Relaxed structures: Sr2Pt4GaAl3

In Sr2Pt4GaAl3, one Sr atom in 6 was replaced by K, Ba or La. All runs used one cell of 30 atoms, in which the atoms and the lattice relaxed.

Sr2Pt4GaAl3 (C222), relaxed in PBEsol:
{"group": "C222", "cell": {"a": 6.215, "b": 6.24, "c": 10.011}, "sites": [["Al", "2d", 0, 0, 0.5], ["Al", "4k", 0.25, 0.25, 0.8793], ["Ga", "2c", 0, 0.5, 0.5], ["Pt", "2a", 0, 0, 0], ["Pt", "2b", 0, 0.5, 0], ["Pt", "4k", 0.25, 0.25, 0.6292], ["Sr", "4k", 0.25, 0.25, 0.2457]]}

Sr2Pt4GaAl3 (C222), relaxed in r2SCAN:
{"group": "C222", "cell": {"a": 6.272, "b": 6.284, "c": 10.02}, "sites": [["Al", "2d", 0, 0, 0.5], ["Al", "4k", 0.25, 0.25, 0.8806], ["Ga", "2c", 0, 0.5, 0.5], ["Pt", "2a", 0, 0, 0], ["Pt", "2b", 0, 0.5, 0], ["Pt", "4k", 0.25, 0.25, 0.6289], ["Sr", "4k", 0.25, 0.25, 0.2458]]}

K substituting for Sr in Sr2Pt4GaAl3 (C222), 1 in 6, relaxed in PBEsol:
30
Lattice="4.601 -4.5995 0 8.5948 3.9923 0 0 0 10.0398" pbc="T T T"
Pt 6.699 -2.502 0.002
Pt 4.399 -0.202 0.003
Al 6.62 -0.282 1.21
Al 2.177 -0.123 1.21
Al 10.997 -0.506 1.25
Sr 4.504 -2.395 2.477
K 8.696 1.794 2.489
Sr 4.293 1.99 2.477
Pt 6.572 -0.323 3.73
Pt 2.225 -0.081 3.73
Pt 10.997 -0.506 3.77
Ga 6.699 -2.502 5.027
Ga 2.294 -2.282 5.018
Al 8.778 -0.392 5.013
Al 4.399 -0.202 5.029
Al 0.019 -0.012 5.013
Ga 6.503 1.877 5.018
Pt 8.898 -2.599 6.303
Pt 4.501 -2.405 6.303
Pt 8.696 1.794 6.316
Sr 10.997 -0.506 7.546
Sr 6.599 -0.302 7.57
Sr 2.198 -0.103 7.57
Al 4.504 -2.396 8.811
Al 8.696 1.794 8.837
Al 4.293 1.991 8.811
Pt 13.176 -0.591 10.025
Pt 8.817 -0.421 10.025
Pt 10.911 1.673 10.026
Pt 6.481 1.914 10.026

K substituting for Sr in Sr2Pt4GaAl3 (C222), 1 in 6, relaxed in r2SCAN:
30
Lattice="4.6383 -4.6371 0 8.6646 4.025 0 0 0 10.0439" pbc="T T T"
Pt 6.753 -2.523 0
Pt 4.434 -0.204 0.002
Al 11.086 -0.51 1.233
Al 6.671 -0.287 1.199
Al 2.197 -0.121 1.199
Sr 4.54 -2.415 2.48
K 8.767 1.808 2.491
Sr 4.329 2.007 2.48
Pt 6.626 -0.325 3.734
Pt 2.242 -0.083 3.734
Pt 11.086 -0.51 3.771
Ga 6.753 -2.523 5.027
Ga 2.314 -2.302 5.02
Al 8.851 -0.396 5.015
Al 4.434 -0.204 5.03
Al 0.018 -0.012 5.015
Ga 6.555 1.894 5.02
Pt 8.968 -2.622 6.306
Pt 4.539 -2.423 6.306
Pt 8.767 1.808 6.311
Sr 11.086 -0.51 7.547
Sr 6.653 -0.305 7.57
Sr 2.216 -0.103 7.57
Al 4.538 -2.419 8.832
Al 8.767 1.808 8.848
Al 4.331 2.011 8.832
Pt 13.286 -0.6 10.032
Pt 8.885 -0.42 10.032
Pt 10.996 1.69 10.032
Pt 6.538 1.927 10.032

Ba substituting for Sr in Sr2Pt4GaAl3 (C222), 1 in 6, relaxed in PBEsol:
30
Lattice="4.4165 -4.4166 0 8.8337 4.4173 0 0 0 10.0408" pbc="T T T"
Al 2.216 0.008 1.199
Al 6.617 -0.007 1.199
Al 11.042 0.001 1.188
Sr 4.42 -2.203 2.46
Sr 4.413 2.203 2.46
Ba 8.834 2.209 2.48
Pt 2.229 0.024 3.728
Pt 6.604 -0.023 3.728
Pt 11.042 0.001 3.756
Al 4.433 -4.388 5.042
Ga 2.234 -2.191 5.041
Ga 6.625 -2.208 5.032
Al 4.417 0 5.029
Al 8.817 -0.028 5.042
Ga 6.6 2.192 5.041
Pt 4.432 -2.192 6.339
Pt 4.402 2.192 6.339
Pt 8.834 2.209 6.297
Sr 2.209 0 7.582
Sr 6.624 0.001 7.582
Sr 11.042 0.001 7.561
Al 4.423 -2.203 8.833
Al 4.41 2.203 8.833
Al 8.834 2.209 8.808
Pt 4.421 -4.408 10.017
Pt 2.217 -2.204 10.016
Pt 6.625 -2.208 10.035
Pt 4.417 0 10.033
Pt 8.829 -0.008 10.017
Pt 6.617 2.204 10.016

Ba substituting for Sr in Sr2Pt4GaAl3 (C222), 1 in 6, relaxed in r2SCAN:
30
Lattice="4.4434 -4.4438 0 8.9189 4.4759 0 0 0 10.0561" pbc="T T T"
Al 2.239 0.017 1.186
Al 6.669 0.004 1.186
Al 11.135 0.027 1.162
Sr 4.451 -2.212 2.463
Sr 4.457 2.233 2.463
Ba 8.914 2.249 2.489
Pt 2.249 0.03 3.737
Pt 6.659 -0.009 3.737
Pt 11.135 0.027 3.769
Ga 6.676 -2.211 5.039
Al 4.454 0.011 5.035
Al 4.461 -4.407 5.055
Ga 2.254 -2.203 5.055
Al 8.891 -0.016 5.055
Ga 6.655 2.224 5.055
Pt 4.467 -2.197 6.35
Pt 4.441 2.218 6.35
Pt 8.914 2.249 6.3
Sr 2.228 0.005 7.593
Sr 6.68 0.017 7.593
Sr 11.135 0.027 7.572
Al 8.914 2.249 8.829
Al 4.455 -2.211 8.862
Al 4.453 2.233 8.862
Pt 4.452 -4.435 10.028
Pt 2.231 -2.213 10.027
Pt 6.676 -2.211 10.049
Pt 4.454 0.011 10.048
Pt 8.899 0.013 10.028
Pt 6.677 2.234 10.027

La substituting for Sr in Sr2Pt4GaAl3 (C222), 1 in 6, relaxed in PBEsol:
30
Lattice="4.407 -4.4096 0 8.7641 4.3598 0 0 0 10.0375" pbc="T T T"
Pt 2.206 -2.2 0.015
Pt 0.005 0.002 0.013
Pt 8.776 -0.036 0.013
Pt 6.575 2.166 0.015
Al 2.2 -0.003 1.225
Al 6.581 -0.03 1.225
Al 10.976 -0.042 1.213
Sr 4.395 -2.216 2.479
Sr 8.792 -2.227 2.479
La 8.772 2.163 2.466
Pt 2.183 -0.015 3.724
Pt 6.598 -0.018 3.724
Pt 10.976 -0.042 3.695
Ga 6.594 -2.221 5.02
Al 4.39 -0.017 5.018
Al 8.795 -0.009 5.009
Ga 10.942 2.141 5.006
Ga 6.603 2.185 5.006
Al 8.75 4.336 5.009
Pt 4.382 -2.225 6.305
Pt 8.805 -2.218 6.305
Pt 8.772 2.163 6.346
Sr 2.195 -0.007 7.557
Sr 6.586 -0.026 7.557
Sr 10.976 -0.042 7.57
Al 4.402 -2.21 8.813
Al 4.379 2.177 8.813
Al 8.772 2.163 8.837
Pt 6.594 -2.221 10.035
Pt 4.39 -0.017 10.033

La substituting for Sr in Sr2Pt4GaAl3 (C222), 1 in 6, relaxed in r2SCAN:
30
Lattice="4.4315 -4.4338 0 8.8687 4.4396 0 0 0 10.0216" pbc="T T T"
Pt 4.437 -4.426 0.012
Pt 2.224 -2.212 0.013
Pt 8.862 -0.004 0.012
Pt 6.643 2.215 0.013
Al 2.222 0.007 1.206
Al 6.644 -0.003 1.206
Al 11.083 0.005 1.195
Sr 4.429 -2.219 2.477
Sr 8.869 -2.211 2.477
La 8.868 2.222 2.458
Pt 2.205 -0.006 3.723
Pt 6.661 0.01 3.723
Pt 11.083 0.005 3.695
Ga 6.649 -2.215 5.011
Al 4.433 0.002 5.011
Al 8.881 0.034 5
Ga 6.682 2.234 4.997
Ga 11.054 2.209 4.997
Al 8.854 4.409 5
Pt 4.414 -2.23 6.287
Pt 8.884 -2.2 6.287
Pt 8.868 2.222 6.343
Sr 2.216 0.002 7.545
Sr 6.651 0.002 7.545
Sr 11.083 0.005 7.56
Al 4.44 -2.208 8.811
Al 4.427 2.212 8.811
Al 8.868 2.222 8.848
Pt 6.649 -2.215 10.018
Pt 4.433 0.002 10.017
